Relaxed structures: ScBN2

Films of ScBN2 with (001) faces were cut to different thicknesses. Each has the bulk's composition, and bare surfaces. Indices refer to the conventional cell of the ordered crystal (C2/m). The in-plane lattice was held at the bulk's, and all atoms relaxed.

ScBN2 (C2/m), relaxed in PBE (VASP):
{"group": "C2/m", "cell": {"a": 11.206, "b": 2.702, "c": 5.508, "beta": 115.66}, "sites": [["B", "4i", 0.1321, 0, 0.2156], ["N", "4i", 0.0389, 0, 0.3271], ["N", "4i", 0.1913, 0.5, 0.1754], ["Sc", "4i", 0.1229, 0.5, 0.7041]]}

The (001) surface of ScBN2 (C2/m), 4.9 Å film, relaxed in PBE (VASP):
8
Lattice="2.7023 0 0 -1.3511 5.6031 0 0 0 16.1657" pbc="T T F"
B 0 0.78 6.645
N 1.351 1.547 6.673
N 1.351 4.993 7.002
Sc 0 3.261 7.365
Sc 0 5.561 8.8
N 1.351 3.829 9.164
N 0 1.672 9.493
B 1.351 2.439 9.52

The (001) surface of ScBN2 (C2/m), 9.8 Å film, relaxed in PBE (VASP):
16
Lattice="2.7023 0 0 -1.3511 5.6031 0 0 0 21.0449" pbc="T T F"
N 1.351 1.607 6.622
B 0 0.839 6.675
N 1.351 5.06 7.066
Sc 0 3.319 7.223
N 1.351 3.583 9.014
Sc 0 5.339 9
B 1.351 2.254 9.534
N 0 1.48 9.662
N 0 4.957 11.383
B 1.351 4.183 11.511
Sc 0 1.098 12.045
N 1.351 2.854 12.031
Sc 0 3.118 13.822
N 1.351 1.377 13.979
N 1.351 4.83 14.423
B 0 5.598 14.37

The (001) surface of ScBN2 (C2/m), 14.6 Å film, relaxed in PBE (VASP):
24
Lattice="2.7023 0 0 -1.3511 5.6031 0 0 0 25.9242" pbc="T T F"
B 0 0.843 6.628
N 1.351 1.611 6.569
N 1.351 5.065 7.022
Sc 0 3.324 7.165
N 1.351 3.576 8.961
Sc 0 5.32 8.969
B 1.351 2.248 9.468
N 0 1.479 9.615
N 0 4.945 11.352
B 1.351 4.18 11.533
Sc 0 1.114 11.966
N 1.351 2.868 12.093
N 1.351 1.184 13.832
Sc 0 2.938 13.958
B 0 5.476 14.391
N 1.351 4.711 14.572
N 0 2.574 16.309
B 1.351 1.805 16.456
N 1.351 0.477 16.963
Sc 1.351 4.335 16.955
Sc 0 0.728 18.76
N 0 4.591 18.902
B 0 3.21 19.297
N 1.351 2.441 19.356
